Computed properties of In6TeSe2S3 (P3m1)

This crystal was modelled from Ga6TeSe2S3 (P3m1; itself made from GaSe by substitution) by replacing Ga by In.

Structure relaxed by HSE06+D3 in the program VASP. Relaxed separately: r2SCAN+D3(BJ) (VASP) and the machine-learned potential MACE-MPA-0+D3(BJ).

Computing times, on virtual CPUs of a shared Intel Xeon server
Method | k-points | One run
HSE06+D3 (VASP) | 3×3×1 | 4.6 min on 8 CPUs
r2SCAN+D3(BJ) (VASP) | 8×8×1 | 4.8 min on 2 CPUs
SCAN+rVV10 (VASP) | 8×8×1 | 11 min on 1 CPU
r2SCAN+D4 (VASP) | 8×8×1 | 8.5 min on 8 CPUs
SCAN0 (VASP) | 4×4×1 | 6.7 min on 12 CPUs
MACE-MPA-0+D3(BJ) | n/a | under 1 s on 1 CPU
One run is the wall time to compute the 12-atom cell from scratch, at fixed geometry with those k-points, plus any analysis of its bands, orbitals and charges, which differs between methods. Semilocal runs correct the energies, forces and stresses of HSE06+D3 (VASP) for a coarse k-mesh, and a single run's time leaves them out.

Spin-orbit coupling is left out of the properties listed below, though the crystal holds Te. The formation energy's elemental references include the S8 molecule. Optical values are for the mean permittivity over polarisations, from direct transitions, broadened by 0.1 eV or more, and lack excitons, local fields and phonons. They have a k-mesh of their own (12×12×2), which can leave them a few per cent off. For HSE06+D3 they come from its own bands, often on a coarser mesh. The onset of absorption is not the band gap. In tests on known crystals, it was typically 23% too low in PBEsol and 8% too low in r2SCAN, but 9% too high with the hybrid HSE06. HSE06+D3 (VASP): In tests on layered crystals, this functional mostly had a layer's own lattice within 1%, but put the layers 2 to 3% too far apart. The HSE06+D3 k-mesh is coarse, which can put its gap about 0.1 eV off.

Band gap (eV): HSE06+D3 gives 0.80, r2SCAN+D3(BJ) gives 0.39
Formation energy (eV/atom): r2SCAN+D3(BJ) gives −0.644, MACE-MPA-0+D3(BJ) gives −0.492
Volume per atom (Å³): HSE06+D3 gives 29.51, r2SCAN+D3(BJ) gives 28.92, MACE-MPA-0+D3(BJ) gives 29.41
Onset of strong absorption (10 per μm), in eV: HSE06+D3 gives 3.24, r2SCAN+D3(BJ) gives 2.75

SCAN0 typically makes a semiconductor's gap 0.7 eV too wide. The hybrid SCAN0 in the program VASP disagrees on the band gap, giving 1.50 eV. All-electron LDA (VWN) in the program FLEUR disagrees on the band gap, giving 0.00 eV.

At 0 K, MACE-MPA-0+D3(BJ) finds no imaginary vibration in a supercell of 48 atoms.

The crystal is trigonal (P3m1). Its primitive cell in POSCAR format:
In6TeSe2S3
1.0
3.4615 1.9985 0
-3.4615 1.9985 0
0 0 25.5991
S In Se Te
3 6 2 1
Direct
0.6667 0.3333 0.1028
0.6667 0.3333 0.9092
0.3333 0.6667 0.4299
0 0 0.0607
0 0 0.9514
0.6667 0.3333 0.3878
0.6667 0.3333 0.2787
0.3333 0.6667 0.7146
0.3333 0.6667 0.6062
0 0 0.5567
0.3333 0.6667 0.2293
0 0 0.7746